Relaxed structures: Bi8Te9

In Bi8Te9, every Te atom was replaced by S or Se. Each began in the structure of Bi8Te9, and the atoms and the lattice relaxed within its symmetry.

Bi8Te9 (R-3m), relaxed in rev-vdW-DF2 (CP2K):
{"group": "R-3m", "cell": {"a": 4.501, "c": 105.192}, "sites": [["Bi", "6c", 0, 0, 0.1173], ["Bi", "6c", 0, 0, 0.1746], ["Bi", "6c", 0, 0, 0.3529], ["Bi", "6c", 0, 0, 0.4117], ["Te", "3a", 0, 0, 0], ["Te", "6c", 0, 0, 0.062], ["Te", "6c", 0, 0, 0.2353], ["Te", "6c", 0, 0, 0.2973], ["Te", "6c", 0, 0, 0.4673]]}

Bi8S9 (R-3m), relaxed in rVV10 (our DFT code):
{"group": "R-3m", "cell": {"a": 4.151, "c": 95.296}, "sites": [["Bi", "6c", 0, 0, 0.1145], ["Bi", "6c", 0, 0, 0.1765], ["Bi", "6c", 0, 0, 0.3528], ["Bi", "6c", 0, 0, 0.4091], ["S", "3a", 0, 0, 0], ["S", "6c", 0, 0, 0.0611], ["S", "6c", 0, 0, 0.2376], ["S", "6c", 0, 0, 0.299], ["S", "6c", 0, 0, 0.4633]]}

Bi8S9 (R-3m), relaxed in rev-vdW-DF2 (CP2K):
{"group": "R-3m", "cell": {"a": 4.144, "c": 94.749}, "sites": [["Bi", "6c", 0, 0, 0.1142], ["Bi", "6c", 0, 0, 0.1766], ["Bi", "6c", 0, 0, 0.3528], ["Bi", "6c", 0, 0, 0.4088], ["S", "3a", 0, 0, 0], ["S", "6c", 0, 0, 0.0605], ["S", "6c", 0, 0, 0.2379], ["S", "6c", 0, 0, 0.2987], ["S", "6c", 0, 0, 0.4632]]}

Bi8Se9 (R-3m), relaxed in rVV10 (our DFT code):
{"group": "R-3m", "cell": {"a": 4.283, "c": 98.814}, "sites": [["Bi", "6c", 0, 0, 0.1157], ["Bi", "6c", 0, 0, 0.1758], ["Bi", "6c", 0, 0, 0.3529], ["Bi", "6c", 0, 0, 0.41], ["Se", "3a", 0, 0, 0], ["Se", "6c", 0, 0, 0.0611], ["Se", "6c", 0, 0, 0.2368], ["Se", "6c", 0, 0, 0.298], ["Se", "6c", 0, 0, 0.4651]]}

Bi8Se9 (R-3m), relaxed in rev-vdW-DF2 (CP2K):
{"group": "R-3m", "cell": {"a": 4.268, "c": 98.731}, "sites": [["Bi", "6c", 0, 0, 0.1154], ["Bi", "6c", 0, 0, 0.1758], ["Bi", "6c", 0, 0, 0.3528], ["Bi", "6c", 0, 0, 0.4099], ["Se", "3a", 0, 0, 0], ["Se", "6c", 0, 0, 0.0608], ["Se", "6c", 0, 0, 0.2371], ["Se", "6c", 0, 0, 0.298], ["Se", "6c", 0, 0, 0.4648]]}

Bi8Se9 (R-3m), held on the lattice of Bi8Te9, relaxed in r2SCAN+D3(BJ) (our DFT code):
{"group": "R-3m", "cell": {"a": 4.413, "c": 105.7}, "sites": [["Bi", "6c", 0, 0, 0.1205], ["Bi", "6c", 0, 0, 0.1745], ["Bi", "6c", 0, 0, 0.3508], ["Bi", "6c", 0, 0, 0.4192], ["Se", "3a", 0, 0, 0], ["Se", "6c", 0, 0, 0.0727], ["Se", "6c", 0, 0, 0.2298], ["Se", "6c", 0, 0, 0.3025], ["Se", "6c", 0, 0, 0.4675]]}

Bi8Se9 (R-3m), held on the lattice of Bi8Te9, relaxed in rVV10 (our DFT code):
{"group": "R-3m", "cell": {"a": 4.515, "c": 104.663}, "sites": [["Bi", "6c", 0, 0, 0.1199], ["Bi", "6c", 0, 0, 0.1748], ["Bi", "6c", 0, 0, 0.3513], ["Bi", "6c", 0, 0, 0.4175], ["Se", "3a", 0, 0, 0], ["Se", "6c", 0, 0, 0.0706], ["Se", "6c", 0, 0, 0.2308], ["Se", "6c", 0, 0, 0.3015], ["Se", "6c", 0, 0, 0.4675]]}

Bi8Se9 (R-3m), held on the lattice of Bi8Te9, relaxed in rev-vdW-DF2 (CP2K):
{"group": "R-3m", "cell": {"a": 4.501, "c": 105.1}, "sites": [["Bi", "6c", 0, 0, 0.1201], ["Bi", "6c", 0, 0, 0.1747], ["Bi", "6c", 0, 0, 0.3511], ["Bi", "6c", 0, 0, 0.4182], ["Se", "3a", 0, 0, 0], ["Se", "6c", 0, 0, 0.0712], ["Se", "6c", 0, 0, 0.2304], ["Se", "6c", 0, 0, 0.3017], ["Se", "6c", 0, 0, 0.4677]]}
